Relaxed structures: HfPdNiAl

Films of HfPdNiAl with (11-20) faces were cut to different thicknesses. Each has the bulk's composition, and bare surfaces. Indices refer to the conventional cell of the ordered crystal (P-6m2). The in-plane lattice was held at the bulk's, and all atoms relaxed.

The (11-20) surface of HfPdNiAl (P-6m2), 4.1 Å film, relaxed in r2SCAN:
16
Lattice="8.3195 0 0 0 7.1983 0 0 0 15.0728" pbc="T T F"
Pd 1.405 1.242 6.34
Pd 6.915 1.242 6.34
Al 2.088 5.926 6.495
Al 6.232 5.926 6.495
Ni 2.808 3.574 6.641
Ni 5.511 3.574 6.641
Hf 4.16 1.23 6.778
Hf 0 3.68 6.816
Hf 0 0.081 8.256
Hf 4.16 4.829 8.295
Ni 2.808 7.173 8.432
Ni 5.511 7.173 8.432
Al 2.088 2.327 8.578
Al 6.232 2.327 8.578
Pd 1.405 4.841 8.732
Pd 6.915 4.841 8.732

The (11-20) surface of HfPdNiAl (P-6m2), 4.1 Å film, relaxed in PBEsol:
16
Lattice="8.2518 0 0 0 7.1801 0 0 0 15.0728" pbc="T T F"
Pd 1.396 1.244 6.369
Pd 6.856 1.244 6.369
Al 2.086 5.92 6.478
Al 6.166 5.92 6.478
Ni 2.792 3.561 6.635
Ni 5.46 3.561 6.635
Hf 4.126 1.228 6.765
Hf 0 3.65 6.808
Hf 0 0.06 8.264
Hf 4.126 4.818 8.308
Ni 2.792 7.151 8.438
Ni 5.46 7.151 8.438
Al 2.086 2.329 8.594
Al 6.166 2.329 8.594
Pd 1.396 4.834 8.704
Pd 6.856 4.834 8.704

The (11-20) surface of HfPdNiAl (P-6m2), 6.2 Å film, relaxed in r2SCAN:
24
Lattice="8.3195 0 0 0 7.1983 0 0 0 17.1455" pbc="T T F"
Al 2.392 5.977 6.434
Al 5.927 5.977 6.434
Pd 1.403 1.18 6.508
Pd 6.916 1.18 6.508
Hf 0 3.65 6.58
Ni 2.795 3.592 6.611
Ni 5.525 3.592 6.611
Hf 4.16 1.307 6.832
Hf 0 0.044 8.573
Al 2.031 2.392 8.573
Al 6.288 2.392 8.573
Hf 4.16 4.62 8.573
Pd 1.375 4.866 8.573
Pd 6.945 4.866 8.573
Ni 2.821 7.147 8.573
Ni 5.498 7.147 8.573
Hf 4.16 1.307 10.314
Ni 2.795 3.592 10.535
Ni 5.525 3.592 10.535
Pd 1.403 1.18 10.638
Pd 6.916 1.18 10.638
Hf 0 3.65 10.565
Al 2.392 5.977 10.711
Al 5.927 5.977 10.711

The (11-20) surface of HfPdNiAl (P-6m2), 6.2 Å film, relaxed in PBEsol:
24
Lattice="8.2518 0 0 0 7.1801 0 0 0 17.1455" pbc="T T F"
Al 2.342 5.963 6.432
Al 5.91 5.963 6.432
Pd 1.389 1.183 6.511
Pd 6.863 1.183 6.511
Hf 0 3.636 6.579
Ni 2.783 3.578 6.619
Ni 5.469 3.578 6.619
Hf 4.126 1.296 6.825
Hf 0 0.034 8.573
Al 2.013 2.384 8.573
Al 6.239 2.384 8.573
Hf 4.126 4.642 8.573
Pd 1.366 4.846 8.573
Pd 6.886 4.846 8.573
Ni 2.798 7.13 8.573
Ni 5.454 7.13 8.573
Hf 4.126 1.296 10.321
Ni 2.783 3.578 10.527
Ni 5.469 3.578 10.527
Pd 1.389 1.183 10.634
Pd 6.863 1.183 10.634
Hf 0 3.636 10.567
Al 2.342 5.963 10.714
Al 5.91 5.963 10.714

The (11-20) surface of HfPdNiAl (P-6m2), 8.3 Å film, relaxed in r2SCAN:
32
Lattice="8.3195 0 0 0 7.1983 0 0 0 19.2183" pbc="T T F"
Pd 1.403 1.215 6.452
Pd 6.916 1.215 6.452
Al 2.229 5.958 6.479
Al 6.091 5.958 6.479
Ni 2.881 3.604 6.629
Ni 5.438 3.604 6.629
Hf 0 3.678 6.594
Hf 4.16 1.204 6.75
Hf 0 0.033 8.429
Al 2.167 2.394 8.549
Al 6.152 2.394 8.549
Pd 1.378 4.803 8.621
Hf 4.16 4.761 8.579
Pd 6.941 4.803 8.621
Ni 2.817 7.18 8.573
Ni 5.502 7.18 8.573
Pd 1.378 1.204 10.598
Hf 4.16 1.162 10.639
Pd 6.941 1.204 10.598
Ni 2.817 3.581 10.646
Ni 5.502 3.581 10.646
Al 2.167 5.994 10.669
Al 6.152 5.994 10.669
Hf 0 3.632 10.79
Hf 4.16 4.803 12.469
Ni 2.881 0.005 12.589
Ni 5.438 0.005 12.589
Hf 0 0.079 12.625
Al 2.229 2.359 12.739
Al 6.091 2.359 12.739
Pd 1.403 4.814 12.766
Pd 6.916 4.814 12.766

The (11-20) surface of HfPdNiAl (P-6m2), 8.3 Å film, relaxed in PBEsol:
32
Lattice="8.2518 0 0 0 7.1801 0 0 0 19.2183" pbc="T T F"
Pd 1.393 1.21 6.461
Pd 6.859 1.21 6.461
Al 2.219 5.949 6.478
Al 6.032 5.949 6.478
Hf 0 3.644 6.602
Ni 2.852 3.592 6.635
Ni 5.4 3.592 6.635
Hf 4.126 1.215 6.742
Hf 0 0.033 8.439
Al 2.138 2.387 8.555
Al 6.113 2.387 8.555
Pd 1.368 4.794 8.615
Hf 4.126 4.751 8.579
Pd 6.884 4.794 8.615
Ni 2.799 7.164 8.578
Ni 5.453 7.164 8.578
Pd 1.368 1.204 10.604
Hf 4.126 1.161 10.639
Pd 6.884 1.204 10.604
Ni 2.799 3.574 10.64
Ni 5.453 3.574 10.64
Al 2.138 5.977 10.663
Al 6.113 5.977 10.663
Hf 0 3.623 10.779
Hf 4.126 4.805 12.476
Ni 2.852 0.002 12.584
Ni 5.4 0.002 12.584
Hf 0 0.054 12.616
Al 2.219 2.359 12.74
Al 6.032 2.359 12.74
Pd 1.393 4.8 12.757
Pd 6.859 4.8 12.757

The (11-20) surface of HfPdNiAl (P-6m2), 10.4 Å film, relaxed in r2SCAN:
40
Lattice="8.3195 0 0 0 7.1983 0 0 0 21.2911" pbc="T T F"
Pd 1.403 1.204 6.484
Pd 6.916 1.204 6.484
Al 2.257 5.966 6.461
Al 6.063 5.966 6.461
Ni 2.86 3.601 6.624
Ni 5.46 3.601 6.624
Hf 0 3.656 6.59
Hf 4.16 1.23 6.763
Hf 0 0.035 8.469
Hf 4.16 4.731 8.544
Al 2.153 2.392 8.579
Al 6.167 2.392 8.579
Pd 1.384 4.823 8.593
Pd 6.936 4.823 8.593
Ni 2.825 7.181 8.573
Ni 5.495 7.181 8.573
Pd 1.391 1.177 10.646
Pd 6.929 1.177 10.646
Hf 4.16 1.254 10.646
Hf 0 3.587 10.646
Ni 2.814 3.598 10.646
Ni 5.506 3.598 10.646
Al 2.277 6.002 10.646
Al 6.042 6.002 10.646
Al 2.153 2.392 12.712
Al 6.167 2.392 12.712
Hf 4.16 4.731 12.747
Pd 1.384 4.823 12.698
Pd 6.936 4.823 12.698
Ni 2.825 7.181 12.718
Ni 5.495 7.181 12.718
Hf 0 0.035 12.822
Hf 4.16 1.23 14.528
Ni 2.86 3.601 14.667
Ni 5.46 3.601 14.667
Hf 0 3.656 14.701
Pd 1.403 1.204 14.807
Pd 6.916 1.204 14.807
Al 2.257 5.966 14.83
Al 6.063 5.966 14.83

The (11-20) surface of HfPdNiAl (P-6m2), 10.4 Å film, relaxed in PBEsol:
40
Lattice="8.2518 0 0 0 7.1801 0 0 0 21.2911" pbc="T T F"
Pd 1.394 1.201 6.493
Pd 6.858 1.201 6.493
Al 2.243 5.955 6.461
Al 6.009 5.955 6.461
Hf 0 3.623 6.603
Ni 2.834 3.587 6.632
Ni 5.418 3.587 6.632
Hf 4.126 1.235 6.754
Hf 0 0.034 8.478
Al 2.13 2.385 8.586
Al 6.122 2.385 8.586
Hf 4.126 4.726 8.55
Pd 1.374 4.813 8.591
Pd 6.878 4.813 8.591
Ni 2.806 7.164 8.58
Ni 5.445 7.164 8.58
Pd 1.378 1.175 10.646
Hf 4.126 1.247 10.646
Pd 6.874 1.175 10.646
Hf 0 3.588 10.646
Ni 2.794 3.591 10.646
Ni 5.458 3.591 10.646
Al 2.248 5.986 10.646
Al 6.004 5.986 10.646
Al 2.13 2.385 12.705
Al 6.122 2.385 12.705
Hf 4.126 4.726 12.741
Pd 1.374 4.813 12.7
Pd 6.878 4.813 12.7
Ni 2.806 7.164 12.711
Ni 5.445 7.164 12.711
Hf 0 0.034 12.814
Hf 4.126 1.235 14.537
Hf 0 3.623 14.689
Ni 2.834 3.587 14.659
Ni 5.418 3.587 14.659
Pd 1.394 1.201 14.798
Pd 6.858 1.201 14.798
Al 2.243 5.955 14.83
Al 6.009 5.955 14.83
